Relaxed structures: PtBi4

In PtBi4, every Pt atom was replaced by Ni or Au. Each began in the structure of PtBi4, and the atoms and the lattice relaxed within its symmetry.

PtBi4 (P4/nbm), relaxed in PBE (Quantum ESPRESSO):
{"group": "P4/nbm", "origin": 2, "cell": {"a": 6.714, "c": 6.397}, "sites": [["Bi", "8m", 0.0717, 0.5717, 0.7463], ["Pt", "2a", 0.25, 0.25, 0]]}

AuBi4 (P4/nbm), held on the lattice of PtBi4, relaxed in PBE (Quantum ESPRESSO):
{"group": "P4/nbm", "origin": 2, "cell": {"a": 6.713, "c": 6.399}, "sites": [["Au", "2a", 0.25, 0.25, 0], ["Bi", "8m", 0.0722, 0.5722, 0.7331]]}
